Magnetic moments of TmCoS3 (Pnma)

The starting structure is that of LaCrS3 (Pnma), with La replaced by Tm, and Cr replaced by Co.

Method
VASP relaxed the atoms and the lattice in PBE, with PBE PAW potentials (S, Co, Tm_3), a 520 eV cutoff, Gaussian smearing of 0.05 eV and 3×6×2 k-points along the computed cell's own vectors. The spins are collinear and spin–orbit coupling is left out, so no moment has an orbital part. An atom's moment is the part within a sphere round it, so the atoms' moments needn't add up to the cell's.

Computing times, on virtual CPUs of a shared server
Method | k-points | Work | Runs | Total CPU time
PBE (VASP) | 3×6×2 | 1 cell of 20 atoms, relaxed | 8 | 3.4 h
A total includes any relaxation, mostly from another method's geometry, and further runs for band edges, spin states, other properties or references, whose cells and meshes can differ.

The 4f electrons of Tm are frozen in the core, as in Tm³⁺, so no computed moment includes theirs. By Hund's rules the free ion has 7 μB, from spin and orbit together, and a crystal's field can lower that. The PBE formation energy is against the pure elements, each relaxed by the same method. It includes the fitted corrections of Wang et al. (2021) that the Materials Project uses: −0.503 eV for each S. In a test on known compounds, such values lay typically 0.05 eV per atom from measured enthalpies, and over 0.18 in one case of ten. It doesn't show whether the crystal is stable against other compounds.

Results
Property | Method and value
Net spin moment of the 20-atom cell, without the 4f electrons of Tm | PBE gives 0.00 μB
Formation energy | PBE gives −1.479 eV/atom
Volume | PBE gives 16.64 Å³ per atom

In PBE the state given has no atom with a moment of 0.1 μB or more, and a gap at the computed k-points. Its spins started with sizes of 0.6 μB on Co. The crystal was first relaxed from a start with parallel spins, and two other patterns of signs were then tried at that geometry. Both ended with much the same moments as the first. An order that wasn't tried may lie lower. The relaxation kept the symmetry of the atoms and their starting spins. Any distortions of under 0.02 Å were then averaged out.

Structure
The crystal is orthorhombic, Pnma (No. 62), with a = 7.589 Å, b = 3.591 Å, c = 12.211 Å. These and the sites are of the conventional cell, and the computed one has 20 atoms.

Element | Site | Position | Spin moment in PBE, without the 4f electrons of Tm (μB)
S | 4c | 0.0074, 1/4, 0.4007 | 0.00
S | 4c | 0.1547, 3/4, 0.0053 | 0.00
S | 4c | 0.1931, 1/4, 0.7875 | 0.00
Co | 4c | 0.1716, 3/4, 0.4557 | 0.00
Tm | 4c | 0.0847, 1/4, 0.1734 | 0.00